Relaxed structures: WMo

Films of WMo with (010) faces were cut to different thicknesses. Each has the bulk's composition, and bare surfaces. Indices refer to the conventional cell of the ordered crystal (Cmmm). On the cubic axes of the simpler crystal in which Mo and W aren't told apart, (010) is of the type {110}. The in-plane lattice was held at the bulk's, and all atoms relaxed.

WMo (Cmmm), relaxed in PBE:
{"group": "Cmmm", "cell": {"a": 3.174, "b": 4.485, "c": 13.463}, "sites": [["Mo", "2a", 0, 0, 0], ["Mo", "4l", 0, 0.5, 0.1657], ["W", "2c", 0, 0.5, 0.5], ["W", "4k", 0, 0, 0.3323]]}

The (010) surface of WMo (Cmmm), 4.5 Å film, relaxed in PBE:
12
Lattice="13.4633 0 0 0 3.1737 0 0 0 15.2425" pbc="T T F"
Mo 2.266 0 6.622
W 6.732 0 6.564
Mo 11.197 0 6.622
Mo 0 1.587 6.637
W 4.515 1.587 6.588
W 8.948 1.587 6.588
Mo 0 0 8.606
Mo 2.266 1.587 8.621
Mo 11.197 1.587 8.621
W 4.515 0 8.655
W 8.948 0 8.655
W 6.732 1.587 8.678

The (010) surface of WMo (Cmmm), 4.5 Å film, relaxed in r2SCAN:
12
Lattice="13.41 0 0 0 3.1617 0 0 0 15.2425" pbc="T T F"
Mo 2.271 0 6.628
W 6.705 0 6.558
Mo 11.139 0 6.628
Mo 0 1.581 6.646
W 4.512 1.581 6.589
W 8.898 1.581 6.589
Mo 0 0 8.596
Mo 2.271 1.581 8.615
Mo 11.139 1.581 8.615
W 4.512 0 8.654
W 8.898 0 8.654
W 6.705 1.581 8.684

The (010) surface of WMo (Cmmm), 6.7 Å film, relaxed in PBE:
18
Lattice="13.4633 0 0 0 3.1737 0 0 0 17.485" pbc="T T F"
Mo 2.248 0 6.58
W 6.732 0 6.564
Mo 11.215 0 6.58
Mo 0 1.587 6.605
W 4.475 1.587 6.567
W 8.989 1.587 6.567
Mo 0 0 8.743
W 4.484 0 8.743
W 8.98 0 8.743
Mo 2.244 1.587 8.743
W 6.732 1.587 8.743
Mo 11.219 1.587 8.743
Mo 2.248 0 10.905
W 6.732 0 10.921
Mo 11.215 0 10.905
Mo 0 1.587 10.88
W 4.475 1.587 10.918
W 8.989 1.587 10.918

The (010) surface of WMo (Cmmm), 6.7 Å film, relaxed in r2SCAN:
18
Lattice="13.41 0 0 0 3.1617 0 0 0 17.485" pbc="T T F"
Mo 2.248 0 6.585
W 6.705 0 6.574
Mo 11.162 0 6.585
Mo 0 1.581 6.62
W 4.461 1.581 6.577
W 8.949 1.581 6.577
Mo 0 0 8.743
W 4.469 0 8.743
W 8.941 0 8.743
Mo 2.241 1.581 8.743
W 6.705 1.581 8.743
Mo 11.169 1.581 8.743
Mo 2.248 0 10.9
W 6.705 0 10.911
Mo 11.162 0 10.9
Mo 0 1.581 10.865
W 4.461 1.581 10.908
W 8.949 1.581 10.908

The (010) surface of WMo (Cmmm), 9.0 Å film, relaxed in PBE:
24
Lattice="13.4633 0 0 0 3.1737 0 0 0 19.7276" pbc="T T F"
Mo 2.246 0 6.585
W 6.732 0 6.557
Mo 11.217 0 6.585
Mo 0 1.587 6.607
W 4.485 1.587 6.569
W 8.978 1.587 6.569
Mo 0 0 8.738
W 4.482 0 8.736
W 8.982 0 8.736
Mo 2.24 1.587 8.733
W 6.732 1.587 8.732
Mo 11.223 1.587 8.733
Mo 2.24 0 10.995
W 6.732 0 10.996
Mo 11.223 0 10.995
Mo 0 1.587 10.99
W 4.482 1.587 10.992
W 8.982 1.587 10.992
Mo 0 0 13.12
Mo 2.246 1.587 13.142
Mo 11.217 1.587 13.142
W 4.485 0 13.159
W 8.978 0 13.159
W 6.732 1.587 13.17

The (010) surface of WMo (Cmmm), 9.0 Å film, relaxed in r2SCAN:
24
Lattice="13.41 0 0 0 3.1617 0 0 0 19.7276" pbc="T T F"
Mo 2.24 0 6.595
W 6.705 0 6.574
Mo 11.17 0 6.595
Mo 0 1.581 6.619
W 4.47 1.581 6.585
W 8.941 1.581 6.585
Mo 0 0 8.739
W 4.466 0 8.74
W 8.944 0 8.74
Mo 2.235 1.581 8.737
W 6.705 1.581 8.736
Mo 11.175 1.581 8.737
Mo 2.235 0 10.991
W 6.705 0 10.991
Mo 11.175 0 10.991
Mo 0 1.581 10.989
W 4.466 1.581 10.988
W 8.944 1.581 10.988
Mo 0 0 13.109
W 4.47 0 13.143
W 8.941 0 13.143
Mo 2.24 1.581 13.133
Mo 11.17 1.581 13.133
W 6.705 1.581 13.154
